Relaxed structures: Ag2CuAl3

In Ag2CuAl3, every Cu atom was replaced by Co, Ni or Pd. Each began in the structure of Ag2CuAl3, and the atoms and the lattice relaxed within its symmetry.

Ag2CuAl3 (P3m1), relaxed in PBEsol (VASP):
{"group": "P3m1", "cell": {"a": 2.877, "c": 12.886}, "sites": [["Ag", "1c", "2/3", "1/3", 0.5834], ["Ag", "1c", "2/3", "1/3", 0.9242], ["Al", "1b", "1/3", "2/3", 0.4093], ["Al", "1b", "1/3", "2/3", 0.7558], ["Al", "1c", "2/3", "1/3", 0.2368], ["Cu", "1b", "1/3", "2/3", 0.0905]]}

Ag2CoAl3 (P3m1), spin-polarized, relaxed in PBEsol (VASP):
{"group": "P3m1", "cell": {"a": 2.847, "c": 12.828}, "sites": [["Ag", "1c", "2/3", "1/3", 0.583], ["Ag", "1c", "2/3", "1/3", 0.9279], ["Al", "1b", "1/3", "2/3", 0.4067], ["Al", "1b", "1/3", "2/3", 0.7579], ["Al", "1c", "2/3", "1/3", 0.2294], ["Co", "1b", "1/3", "2/3", 0.0952]]}

Ag2CoAl3 (P3m1), spin-polarized, relaxed in r2SCAN (VASP):
{"group": "P3m1", "cell": {"a": 2.851, "c": 13.029}, "sites": [["Ag", "1c", "2/3", "1/3", 0.5816], ["Ag", "1c", "2/3", "1/3", 0.9263], ["Al", "1b", "1/3", "2/3", 0.407], ["Al", "1b", "1/3", "2/3", 0.7559], ["Al", "1c", "2/3", "1/3", 0.2338], ["Co", "1b", "1/3", "2/3", 0.0954]]}

Ag2NiAl3 (P3m1), relaxed in PBEsol (VASP):
{"group": "P3m1", "cell": {"a": 2.862, "c": 12.76}, "sites": [["Ag", "1c", "2/3", "1/3", 0.5825], ["Ag", "1c", "2/3", "1/3", 0.9283], ["Al", "1b", "1/3", "2/3", 0.4061], ["Al", "1b", "1/3", "2/3", 0.7579], ["Al", "1c", "2/3", "1/3", 0.2297], ["Ni", "1b", "1/3", "2/3", 0.0956]]}

Ag2PdAl3 (P3m1), relaxed in r2SCAN (VASP):
{"group": "P3m1", "cell": {"a": 2.917, "c": 13.046}, "sites": [["Ag", "1c", "2/3", "1/3", 0.5812], ["Ag", "1c", "2/3", "1/3", 0.9176], ["Al", "1b", "1/3", "2/3", 0.4099], ["Al", "1b", "1/3", "2/3", 0.752], ["Al", "1c", "2/3", "1/3", 0.2404], ["Pd", "1b", "1/3", "2/3", 0.0989]]}
